Relaxed structures: Sb4S3Te3

In Sb4S3Te3, one Sb atom in 12 (site 2 of 4) was replaced by Hf or Pb. All runs used one cell of 30 atoms, in which the atoms and the lattice relaxed.

Sb4S3Te3 (P1), relaxed in PBEsol (VASP):
30
Lattice="0.9821 4.0714 -6.8987 -9.9188 -2.022 0.2568 -1.0034 8.1658 6.9092" pbc="T T T"
Sb -7.272 4.094 -5.134
Sb -1.04 4.073 -4.763
S -5.96 2.055 -3.898
S 0.485 6.112 -3.483
Te -3.503 4.071 -2.803
Sb -7.665 2.059 -1.946
Sb -7.672 6.138 -1.942
Sb -1.924 2.034 -1.403
Sb -1.932 6.113 -1.399
Te -6.165 0.023 -0.426
Te -6.172 4.102 -0.423
Te -6.179 8.181 -0.419
Te -9.889 2.059 0.228
Te -9.896 6.138 0.231
S -3.266 2.034 0.788
S -3.273 6.114 0.792
S -3.28 10.193 0.795
Sb -8.261 4.101 1.769
Sb -8.268 8.18 1.772
Sb -2.029 4.081 2.139
Sb -2.036 8.16 2.143
S -6.949 2.063 3.004
S -6.956 6.142 3.008
S -0.504 6.119 3.419
S -0.511 10.198 3.422
Te -4.493 4.079 4.099
Te -4.5 8.158 4.102
Sb -8.662 6.146 4.96
Sb -2.921 6.121 5.503
Te -10.886 6.146 7.133

Hf substituting for Sb (site 2 of 4) in Sb4S3Te3 (P1), 1 in 12, relaxed in PBEsol (VASP):
30
Lattice="0.9981 4.0964 -6.8679 -9.9955 -2.0487 0.259 -1.0026 8.2232 6.885" pbc="T T T"
Hf -7.356 4.085 -5.005
Sb -1.095 4.032 -4.773
S -6.134 2.206 -3.969
S -9.157 4.131 -3.319
Te -3.495 4.075 -2.801
Sb -7.675 6.143 -1.965
Sb -7.734 2.076 -1.914
Sb -1.91 2.065 -1.374
Sb -2.007 6.112 -1.37
Te -6.252 4.095 -0.417
Te -6.209 8.226 -0.409
Te -6.354 0.001 -0.339
Te -9.903 6.145 0.213
Te -9.908 -1.97 0.28
Te -9.903 1.994 0.305
S -3.275 2.073 0.817
S -3.309 6.047 0.802
S -3.276 10.384 0.828
Sb -8.319 8.198 1.725
Sb -8.356 4.137 1.766
Sb -2.119 4.154 2.114
Sb -1.962 8.237 2.224
S -7.071 1.835 2.855
S -7.055 6.194 2.976
S -0.566 6.237 3.404
S -0.575 10.193 3.416
Te -4.485 4.138 4.128
Te -4.404 8.245 4.056
Sb -8.723 6.178 4.956
Sb -2.904 6.206 5.493

Pb substituting for Sb (site 2 of 4) in Sb4S3Te3 (P1), 1 in 12, relaxed in PBEsol (VASP):
30
Lattice="0.9964 4.0357 -6.8964 -10.0218 -2.0471 0.2387 -0.9843 8.1892 6.968" pbc="T T T"
Pb -7.25 4.032 -5.014
Sb -1.086 4.199 -4.766
S -5.976 1.752 -3.83
S 0.233 6.101 -3.439
Te -3.527 4.105 -2.751
Sb -7.739 1.906 -1.94
Sb -7.673 6.144 -1.877
Sb -1.945 2.024 -1.403
Sb -1.881 6.144 -1.368
Te -6.238 -0.111 -0.512
Te -6.203 4.025 -0.383
Te -6.219 8.138 -0.385
Te 0.002 0.01 -0.018
Te -10.005 2.017 0.2
Te -9.989 6.101 0.216
S -3.331 1.974 0.724
S -3.313 6.256 0.828
S -3.297 10.13 0.766
Sb -8.296 4.058 1.765
Sb -8.346 8.136 1.844
Sb -2.128 8.179 2.075
Sb -2.004 4.163 2.204
S -7.067 6.087 3.045
S -6.939 2.257 3.104
S -0.525 6.004 3.434
S -10.332 8.201 3.742
Te -4.444 4.144 4.103
Te -4.47 8.162 4.1
Sb -8.791 6.134 5
Sb -2.861 6.144 5.536
